Relaxed structures: RbKHgSb

The crystal structure of RbKHgSb was changed from P-6m2 to F-43m, P63mc or P-3m1. The composition was held, and the atoms and the lattice relaxed within each structure's symmetry.

RbKHgSb (P-6m2), relaxed in MS-B86bl (VASP):
{"group": "P-6m2", "cell": {"a": 5.67, "c": 11.84}, "sites": [["Hg", "1e", "2/3", "1/3", 0], ["Hg", "1f", "2/3", "1/3", 0.5], ["K", "2h", "1/3", "2/3", 0.1522], ["Rb", "2g", 0, 0, 0.3375], ["Sb", "1a", 0, 0, 0], ["Sb", "1d", "1/3", "2/3", 0.5]]}

RbKHgSb (F-43m), unstable to distortion according to a learned potential, relaxed in PBEsol (VASP):
{"group": "F-43m", "cell": {"a": 8.036}, "sites": [["Hg", "4d", 0.25, 0.25, 0.75], ["K", "4c", 0.25, 0.25, 0.25], ["Rb", "4a", 0, 0, 0], ["Sb", "4b", 0, 0, 0.5]]}

RbKHgSb (F-43m), unstable to distortion according to a learned potential, relaxed in MS-B86bl (VASP):
{"group": "F-43m", "cell": {"a": 8.326}, "sites": [["Hg", "4d", 0.25, 0.25, 0.75], ["K", "4c", 0.25, 0.25, 0.25], ["Rb", "4a", 0, 0, 0], ["Sb", "4b", 0, 0, 0.5]]}

RbKHgSb (P63mc), relaxed in PBEsol (VASP):
{"group": "P6_3mc", "cell": {"a": 5.486, "c": 11.353}, "sites": [["Hg", "2a", 0, 0, 0.1799], ["K", "2b", "1/3", "2/3", 0.3213], ["Rb", "2b", "1/3", "2/3", 0.9987], ["Sb", "2b", "1/3", "2/3", 0.6639]]}

RbKHgSb (P63mc), relaxed in MS-B86bl (VASP):
{"group": "P6_3mc", "cell": {"a": 5.666, "c": 11.87}, "sites": [["Hg", "2a", 0, 0, 0.174], ["K", "2b", "1/3", "2/3", 0.3176], ["Rb", "2b", "1/3", "2/3", 0.0037], ["Sb", "2b", "1/3", "2/3", 0.6684]]}

RbKHgSb (P-3m1), relaxed in PBEsol (VASP):
{"group": "P-3m1", "cell": {"a": 5.487, "c": 11.338}, "sites": [["Hg", "2c", 0, 0, 0.259], ["K", "2d", "1/3", "2/3", 0.4138], ["Rb", "2d", "1/3", "2/3", 0.091], ["Sb", "2d", "1/3", "2/3", 0.7407]]}

RbKHgSb (P-3m1), relaxed in MS-B86bl (VASP):
{"group": "P-3m1", "cell": {"a": 5.668, "c": 11.819}, "sites": [["Hg", "2c", 0, 0, 0.2639], ["K", "2d", "1/3", "2/3", 0.4128], ["Rb", "2d", "1/3", "2/3", 0.0973], ["Sb", "2d", "1/3", "2/3", 0.7393]]}
